Relaxed structures: TiFe2Ge

In TiFe2Ge, every Ge atom was replaced by Si, Sn or Pb. Each began in the structure of TiFe2Ge, and the atoms and the lattice relaxed within its symmetry.

TiFe2Ge (Fm-3m), relaxed in PBEsol (GPAW):
{"group": "Fm-3m", "cell": {"a": 5.729}, "sites": [["Fe", "8c", 0.25, 0.25, 0.25], ["Ge", "4b", 0, 0, 0.5], ["Ti", "4a", 0, 0, 0]]}

TiFe2Ge (Fm-3m), relaxed in SG4 (VASP):
{"group": "Fm-3m", "cell": {"a": 5.717}, "sites": [["Fe", "8c", 0.25, 0.25, 0.25], ["Ge", "4b", 0, 0, 0.5], ["Ti", "4a", 0, 0, 0]]}

TiFe2Ge (Fm-3m), relaxed in SCAN (GPAW):
{"group": "Fm-3m", "cell": {"a": 5.733}, "sites": [["Fe", "8c", 0.25, 0.25, 0.25], ["Ge", "4b", 0, 0, 0.5], ["Ti", "4a", 0, 0, 0]]}

TiFe2Ge (Fm-3m), relaxed in HSEsol (VASP):
{"group": "Fm-3m", "cell": {"a": 5.666}, "sites": [["Fe", "8c", 0.25, 0.25, 0.25], ["Ge", "4b", 0, 0, 0.5], ["Ti", "4a", 0, 0, 0]]}

TiFe2Si (Fm-3m), relaxed in r2SCAN (VASP):
{"group": "Fm-3m", "cell": {"a": 5.649}, "sites": [["Fe", "8c", 0.25, 0.25, 0.25], ["Si", "4b", 0, 0, 0.5], ["Ti", "4a", 0, 0, 0]]}

TiFe2Si (Fm-3m), relaxed in PBEsol (GPAW):
{"group": "Fm-3m", "cell": {"a": 5.645}, "sites": [["Fe", "8c", 0.25, 0.25, 0.25], ["Si", "4b", 0, 0, 0.5], ["Ti", "4a", 0, 0, 0]]}

TiFe2Si (Fm-3m), relaxed in LDA (VASP):
{"group": "Fm-3m", "cell": {"a": 5.586}, "sites": [["Fe", "8c", 0.25, 0.25, 0.25], ["Si", "4b", 0, 0, 0.5], ["Ti", "4a", 0, 0, 0]]}

TiFe2Si (Fm-3m), relaxed in SCAN (GPAW):
{"group": "Fm-3m", "cell": {"a": 5.649}, "sites": [["Fe", "8c", 0.25, 0.25, 0.25], ["Si", "4b", 0, 0, 0.5], ["Ti", "4a", 0, 0, 0]]}

TiFe2Si (Fm-3m), relaxed in HSEsol (VASP):
{"group": "Fm-3m", "cell": {"a": 5.581}, "sites": [["Fe", "8c", 0.25, 0.25, 0.25], ["Si", "4b", 0, 0, 0.5], ["Ti", "4a", 0, 0, 0]]}

TiFe2Sn (Fm-3m), relaxed in r2SCAN (VASP):
{"group": "Fm-3m", "cell": {"a": 5.996}, "sites": [["Fe", "8c", 0.25, 0.25, 0.25], ["Sn", "4b", 0, 0, 0.5], ["Ti", "4a", 0, 0, 0]]}

TiFe2Sn (Fm-3m), relaxed in SG4 (VASP):
{"group": "Fm-3m", "cell": {"a": 5.966}, "sites": [["Fe", "8c", 0.25, 0.25, 0.25], ["Sn", "4b", 0, 0, 0.5], ["Ti", "4a", 0, 0, 0]]}

TiFe2Sn (Fm-3m), relaxed in SCAN (GPAW):
{"group": "Fm-3m", "cell": {"a": 5.983}, "sites": [["Fe", "8c", 0.25, 0.25, 0.25], ["Sn", "4b", 0, 0, 0.5], ["Ti", "4a", 0, 0, 0]]}

TiFe2Sn (Fm-3m), relaxed in HSEsol (VASP):
{"group": "Fm-3m", "cell": {"a": 5.914}, "sites": [["Fe", "8c", 0.25, 0.25, 0.25], ["Sn", "4b", 0, 0, 0.5], ["Ti", "4a", 0, 0, 0]]}

TiFe2Si (Fm-3m), held on the lattice of TiFe2Ge, spin-polarized, relaxed in r2SCAN (VASP):
{"group": "Fm-3m", "cell": {"a": 5.738}, "sites": [["Fe", "8c", 0.25, 0.25, 0.25], ["Si", "4b", 0, 0, 0.5], ["Ti", "4a", 0, 0, 0]]}

TiFe2Si (Fm-3m), held on the lattice of TiFe2Ge, spin-polarized, relaxed in PBEsol (GPAW):
{"group": "Fm-3m", "cell": {"a": 5.729}, "sites": [["Fe", "8c", 0.25, 0.25, 0.25], ["Si", "4b", 0, 0, 0.5], ["Ti", "4a", 0, 0, 0]]}

TiFe2Si (Fm-3m), held on the lattice of TiFe2Ge, spin-polarized, relaxed in LDA (VASP):
{"group": "Fm-3m", "cell": {"a": 5.665}, "sites": [["Fe", "8c", 0.25, 0.25, 0.25], ["Si", "4b", 0, 0, 0.5], ["Ti", "4a", 0, 0, 0]]}

TiFe2Si (Fm-3m), held on the lattice of TiFe2Ge, spin-polarized, relaxed in SCAN (GPAW):
{"group": "Fm-3m", "cell": {"a": 5.733}, "sites": [["Fe", "8c", 0.25, 0.25, 0.25], ["Si", "4b", 0, 0, 0.5], ["Ti", "4a", 0, 0, 0]]}
